Relaxed structures: Zr3InN4

In Zr3InN4, every Zr atom was replaced by Ti, Cr or Hf. Each began in the structure of Zr3InN4, and the atoms and the lattice relaxed within its symmetry.

Ti3InN4 (Pm-3m), held on the lattice of Zr3InN4, spin-polarized, relaxed in PBE:
{"group": "Pm-3m", "cell": {"a": 4.643}, "sites": [["In", "1b", 0.5, 0.5, 0.5], ["N", "1a", 0, 0, 0], ["N", "3c", 0, 0.5, 0.5], ["Ti", "3d", 0, 0, 0.5]]}
